Relaxed structures: SrAuAs

One point defect at a time was put into SrAuAs: Au vacancy (site 2 of 2); As interstitial; O interstitial. The perfect cell has 36 atoms. Its lattice was held, and the atoms relaxed.

SrAuAs (P-6m2), relaxed in PBEsol:
{"group": "P-6m2", "cell": {"a": 4.443, "c": 12.694}, "sites": [["As", "1d", "1/3", "2/3", 0.5], ["As", "2g", 0, 0, 0.1715], ["Au", "1b", 0, 0, 0.5], ["Au", "2h", "1/3", "2/3", 0.1645], ["Sr", "1e", "2/3", "1/3", 0], ["Sr", "2i", "2/3", "1/3", 0.3344]]}

A neutral Au vacancy (site 2 of 2) in SrAuAs (P-6m2), 36-atom cell, relaxed in PBEsol:
{"group": "P3m1", "cell": {"a": 8.885, "c": 12.694}, "sites": [["As", "1a", 0, 0, 0.5003], ["As", "1b", "1/3", "2/3", 0.1719], ["As", "1b", "1/3", "2/3", 0.8319], ["As", "3d", 0.0005, 0.5002, 0.4994], ["As", "3d", 0.3232, 0.1616, 0.1699], ["As", "3d", 0.3332, 0.1666, 0.8288], ["Au", "1a", 0, 0, 0.8359], ["Au", "1b", "1/3", "2/3", 0.4954], ["Au", "3d", 0.0006, 0.5003, 0.8377], ["Au", "3d", 0.3337, 0.1669, 0.4981], ["Au", "3d", 0.5032, 0.0063, 0.1657], ["Sr", "1c", "2/3", "1/3", 0.0053], ["Sr", "1c", "2/3", "1/3", 0.3285], ["Sr", "1c", "2/3", "1/3", 0.6657], ["Sr", "3d", 0.1634, 0.3268, 0.0065], ["Sr", "3d", 0.1635, 0.3269, 0.3288], ["Sr", "3d", 0.1675, 0.3351, 0.6654]]}

A neutral Au vacancy (site 2 of 2) in SrAuAs (P-6m2), 36-atom cell, relaxed in r2SCAN:
{"group": "P3m1", "cell": {"a": 8.962, "c": 12.851}, "sites": [["As", "1b", "1/3", "2/3", 0.4996], ["As", "1c", "2/3", "1/3", 0.1713], ["As", "1c", "2/3", "1/3", 0.8315], ["As", "3d", 0.1667, 0.3334, 0.8291], ["As", "3d", 0.1713, 0.3426, 0.1697], ["As", "3d", 0.3338, 0.1669, 0.4995], ["Au", "1b", "1/3", "2/3", 0.8363], ["Au", "1c", "2/3", "1/3", 0.4962], ["Au", "3d", 0.1664, 0.3329, 0.4985], ["Au", "3d", 0.3267, 0.1633, 0.1654], ["Au", "3d", 0.334, 0.167, 0.8377], ["Sr", "1a", 0, 0, 0.0051], ["Sr", "1a", 0, 0, 0.3285], ["Sr", "1a", 0, 0, 0.6659], ["Sr", "3d", 0.0063, 0.5032, 0.3286], ["Sr", "3d", 0.0064, 0.5032, 0.0064], ["Sr", "3d", 0.5008, 0.0015, 0.6655]]}

A neutral As interstitial in SrAuAs (P-6m2), 36-atom cell, relaxed in PBEsol:
{"group": "P3m1", "cell": {"a": 8.885, "c": 12.694}, "sites": [["As", "1a", 0, 0, 0.037], ["As", "1a", 0, 0, 0.2448], ["As", "1a", 0, 0, 0.8126], ["As", "1c", "2/3", "1/3", 0.5076], ["As", "3d", 0.0023, 0.5011, 0.8231], ["As", "3d", 0.0025, 0.5012, 0.1683], ["As", "3d", 0.1672, 0.3343, 0.5021], ["Au", "1a", 0, 0, 0.484], ["Au", "1c", "2/3", "1/3", 0.1675], ["Au", "1c", "2/3", "1/3", 0.8168], ["Au", "3d", 0.0033, 0.5016, 0.4982], ["Au", "3d", 0.1588, 0.3177, 0.1629], ["Au", "3d", 0.1654, 0.3309, 0.8325], ["Sr", "1b", "1/3", "2/3", 0.002], ["Sr", "1b", "1/3", "2/3", 0.3267], ["Sr", "1b", "1/3", "2/3", 0.666], ["Sr", "3d", 0.3265, 0.1633, 0.6604], ["Sr", "3d", 0.3529, 0.1764, 0.3358], ["Sr", "3d", 0.3685, 0.1843, 0.9927]]}

A neutral O interstitial in SrAuAs (P-6m2), 36-atom cell, relaxed in PBEsol:
{"group": "P3m1", "cell": {"a": 8.885, "c": 12.694}, "sites": [["As", "1a", 0, 0, 0.1566], ["As", "1a", 0, 0, 0.8601], ["As", "1c", "2/3", "1/3", 0.5022], ["As", "3d", 0.001, 0.5005, 0.174], ["As", "3d", 0.1678, 0.3356, 0.4962], ["As", "3d", 0.5002, 0.0005, 0.8262], ["Au", "1a", 0, 0, 0.4886], ["Au", "1c", "2/3", "1/3", 0.1729], ["Au", "1c", "2/3", "1/3", 0.8345], ["Au", "3d", 0.1656, 0.3313, 0.1661], ["Au", "3d", 0.1689, 0.3378, 0.8525], ["Au", "3d", 0.501, 0.002, 0.5045], ["O", "1a", 0, 0, 0.7139], ["Sr", "1b", "1/3", "2/3", 0.0086], ["Sr", "1b", "1/3", "2/3", 0.3368], ["Sr", "1b", "1/3", "2/3", 0.6691], ["Sr", "3d", 0.3129, 0.1565, 0.6673], ["Sr", "3d", 0.3347, 0.1673, 0.3364], ["Sr", "3d", 0.3488, 0.1744, 0.0051]]}

A neutral O interstitial in SrAuAs (P-6m2), 36-atom cell, relaxed in r2SCAN:
{"group": "P3m1", "cell": {"a": 8.962, "c": 12.851}, "sites": [["As", "1a", 0, 0, 0.1594], ["As", "1a", 0, 0, 0.8572], ["As", "1c", "2/3", "1/3", 0.503], ["As", "3d", 0.0008, 0.5004, 0.1739], ["As", "3d", 0.1678, 0.3356, 0.4974], ["As", "3d", 0.5002, 0.0005, 0.8277], ["Au", "1a", 0, 0, 0.4884], ["Au", "1c", "2/3", "1/3", 0.1715], ["Au", "1c", "2/3", "1/3", 0.8353], ["Au", "3d", 0.1657, 0.3315, 0.166], ["Au", "3d", 0.1689, 0.3378, 0.8518], ["Au", "3d", 0.5011, 0.0022, 0.5033], ["O", "1a", 0, 0, 0.7143], ["Sr", "1b", "1/3", "2/3", 0.0083], ["Sr", "1b", "1/3", "2/3", 0.337], ["Sr", "1b", "1/3", "2/3", 0.6688], ["Sr", "3d", 0.3138, 0.1569, 0.667], ["Sr", "3d", 0.3344, 0.1672, 0.3363], ["Sr", "3d", 0.3473, 0.1736, 0.005]]}
